Crystal record: Mg2AgBr5 (Cmcm)

Mg2AgBr5 was derived from Mg2AgF5 (Cmcm) by replacing F by Br.

How was it computed?
Our DFT code relaxed the cell in HSE06, with our DFT code's soft PAW datasets, plane waves to 420 eV, Gaussian smearing of 0.02 eV. A copy was also relaxed with r2SCAN (our DFT code).

Computing times, on virtual CPUs of a shared AMD EPYC server
Method | k-points | One run
HSE06 (our DFT code) | 6×6×2 | 63 s on 6 CPUs
r2SCAN (our DFT code) | 6×6×2 | 1.8 min on 1 CPU
r2SCAN+D3(BJ) (our DFT code) | 6×6×2 | 74 s on 6 CPUs
PBE0-1/3 (our DFT code) | 5×5×2 | 2.7 min on 4 CPUs
One run is the wall time to compute the 16-atom cell from scratch, at fixed geometry with those k-points, plus any analysis of its bands, orbitals and charges, which differs between methods. Semilocal runs correct the energies, forces and stresses of PBE0-1/3 (our DFT code) for a coarse k-mesh, and a single run's time leaves them out.

A machine-learned potential finds that this structure, once disturbed, distorts and gains at least 27 meV per atom. The formation energy's elemental references include the Br2 molecule.

Where are the atoms?
The crystal is orthorhombic (Cmcm). Its primitive cell in extended XYZ format, in Å:
16
Lattice="2.583 -6.5108 0 2.583 6.5108 0 0 0 13.4009" pbc="T T T"
Br 2.583 -2.771 3.35
Br 2.583 2.771 10.051
Br 2.583 -4.28 7.21
Br 2.583 4.28 6.191
Br 2.583 4.28 0.509
Br 2.583 -4.28 12.892
Br 2.583 -0.621 8.357
Br 2.583 0.621 5.044
Br 2.583 0.621 1.656
Br 2.583 -0.621 11.745
Mg 2.583 -1.822 0.767
Mg 2.583 1.822 12.633
Mg 2.583 1.822 7.468
Mg 2.583 -1.822 5.933
Ag 2.583 -5.429 3.35
Ag 2.583 5.429 10.051

What is known of its stability?
At 0 K, PBEsol in our DFT code finds it unstable, with imaginary vibration at the zone centre (down to 42i cm⁻¹).

What does the calculation predict?
Property | Method and value
Band gap (eV) | HSE06 gives 3.63, r2SCAN gives 2.94
Formation energy (eV/atom) | HSE06 gives −1.307, r2SCAN gives −1.401
Volume per atom (Å³) | HSE06 gives 28.17, r2SCAN gives 27.60
Harmonic-mean electron mass (m_e) | r2SCAN gives 0.353

In HSE06 the gap is indirect. PBE0-1/3 typically makes a semiconductor's gap 1.1 eV too wide. The hybrid PBE0-1/3 in our DFT code disagrees on the band gap, giving 5.01 eV. Local-orbital LDA in the program CP2K disagrees on the harmonic-mean electron mass, giving 0.256 m_e.